Relaxed structures: Cu2CdSnSe4

In Cu2CdSnSe4, every Sn atom was replaced by Si or Ge. Each began in the structure of Cu2CdSnSe4, and the atoms and the lattice relaxed within its symmetry.

Cu2CdSnSe4 (I-42m), relaxed in r2SCAN+D3(BJ)-ATM:
{"group": "I-42m", "cell": {"a": 5.827, "c": 11.418}, "sites": [["Cd", "2a", 0, 0, 0], ["Cu", "4d", 0, 0.5, 0.25], ["Se", "8i", 0.2443, 0.2443, 0.6406], ["Sn", "2b", 0, 0, 0.5]]}

Cu2CdSiSe4 (I-42m), relaxed in r2SCAN+D3(BJ)-ATM:
{"group": "I-42m", "cell": {"a": 5.713, "c": 10.835}, "sites": [["Cd", "2a", 0, 0, 0], ["Cu", "4d", 0, 0.5, 0.25], ["Se", "8i", 0.2232, 0.2232, 0.6315], ["Si", "2b", 0, 0, 0.5]]}

Cu2CdGeSe4 (I-42m), held on the lattice of Cu2CdSnSe4, relaxed in r2SCAN:
{"group": "I-42m", "cell": {"a": 5.852, "c": 11.471}, "sites": [["Cd", "2a", 0, 0, 0], ["Cu", "4d", 0, 0.5, 0.25], ["Ge", "2b", 0, 0, 0.5], ["Se", "8i", 0.2303, 0.2303, 0.6341]]}

Cu2CdGeSe4 (I-42m), held on the lattice of Cu2CdSnSe4, relaxed in PBEsol:
{"group": "I-42m", "cell": {"a": 5.804, "c": 11.397}, "sites": [["Cd", "2a", 0, 0, 0], ["Cu", "4d", 0, 0.5, 0.25], ["Ge", "2b", 0, 0, 0.5], ["Se", "8i", 0.2325, 0.2325, 0.6362]]}
